Computed properties of RaSr4O5 (C2/m)

This crystal was modelled from BaSr4O5 (C2/m) by replacing Ba by Ra.

We optimised the atoms and lattice with plane-wave r2SCAN in VASP, keeping the symmetry. We then ran the hybrid HSE06 (VASP) on the result. For comparison we relaxed it with PBEsol (VASP) and the machine-learned potential PET-MAD-S 1.6.

Computing times, on virtual CPUs of a shared Intel Xeon server
Method | k-points | One run
r2SCAN (VASP) | 7×7×7 | 3.5 min on 6 CPUs
PBEsol (VASP) | 7×7×7 | 5.4 min on 2 CPUs
mBJ (VASP) | 7×7×7 | 4 min on 6 CPUs
mBEEF (VASP) | 7×7×7 | 4.9 min on 6 CPUs
HSE06 (VASP) | 4×4×4 | 17 min on 16 CPUs
PET-MAD-S 1.6 | n/a | under 1 s on 1 CPU
One run is the wall time to compute the 10-atom cell from scratch, at fixed geometry with those k-points, plus any analysis of its bands, orbitals and charges, which differs between methods.

Spin-orbit coupling is left out of the properties listed below, though the crystal holds Ra.

Property | Method and value
Band gap (eV) | r2SCAN gives 3.34, HSE06 gives 4.32, PBEsol gives 2.75
Formation energy (eV/atom) | r2SCAN gives −2.891, PBEsol gives −2.714
Volume per atom (Å³) | r2SCAN gives 18.49, PBEsol gives 18.08, PET-MAD-S 1.6 gives 18.48
Bulk modulus (GPa) | PET-MAD-S 1.6 gives 82
Harmonic-mean hole mass (m_e) | r2SCAN gives 1.96, PBEsol gives 1.84

In r2SCAN the gap is nearly direct; the valence edge is mainly O p; the conduction edge is mainly Sr d and Ra d.

At 0 K, PET-MAD-S 1.6 finds no imaginary vibration in a supercell of 40 atoms.

The crystal is monoclinic, C2/m (No. 12), with a = 12.408 Å, b = 3.725 Å, c = 9.199 Å, β = 119.6°. Its sites are O 2c (0, 0, 1/2), 4i (0.2052, 0, 0.313), 4i (0.3920, 0, 0.112); Sr 4i (0.1970, 0, 0.794), 4i (0.3984, 0, 0.593); Ra 2a (0, 0, 0). Ra has 6 O at 2.74 to 2.77 Å; Sr has 6 O at 2.51 to 2.73 Å.